Relaxed structures: Hg2STe

In Hg2STe, one Hg atom in 14 (next to 3 S and 1 Te) was replaced by Li or Au. All runs used one cell of 28 atoms, in which the atoms and the lattice relaxed.

Li substituting for Hg (next to 3 S and 1 Te) in Hg2STe (R3m), 1 in 14, relaxed in LDA (VASP):
{"group": "R3", "cell": {"a": 11.353, "c": 21.434}, "sites": [["Hg", "3a", 0, 0, 0.5114], ["Hg", "9b", 0.0422, 0.2249, 0.1768], ["Hg", "9b", 0.0528, 0.2421, 0.6589], ["Hg", "9b", 0.1369, 0.7107, 0.9925], ["Hg", "9b", 0.1393, 0.7127, 0.5118], ["Li", "3a", 0, 0, 0.9802], ["S", "3a", 0, 0, 0.6275], ["S", "9b", 0.0452, 0.2366, 0.2928], ["S", "9b", 0.1449, 0.7131, 0.6273], ["Te", "3a", 0, 0, 0.112], ["Te", "9b", 0.0455, 0.2373, 0.7897], ["Te", "9b", 0.145, 0.7184, 0.1232]]}

Au substituting for Hg (next to 3 S and 1 Te) in Hg2STe (R3m), 1 in 14, relaxed in LDA (VASP):
{"group": "R3", "cell": {"a": 11.347, "c": 21.489}, "sites": [["Au", "3a", 0, 0, 0.015], ["Hg", "3a", 0, 0, 0.4897], ["Hg", "9b", 0.0451, 0.8032, 0.6739], ["Hg", "9b", 0.0471, 0.8068, 0.1564], ["Hg", "9b", 0.1446, 0.4244, 0.0082], ["Hg", "9b", 0.1497, 0.4416, 0.4885], ["S", "3a", 0, 0, 0.3735], ["S", "9b", 0.0454, 0.8157, 0.0405], ["S", "9b", 0.1417, 0.429, 0.3729], ["Te", "3a", 0, 0, 0.8868], ["Te", "9b", 0.0535, 0.8119, 0.5436], ["Te", "9b", 0.1414, 0.4279, 0.8776]]}
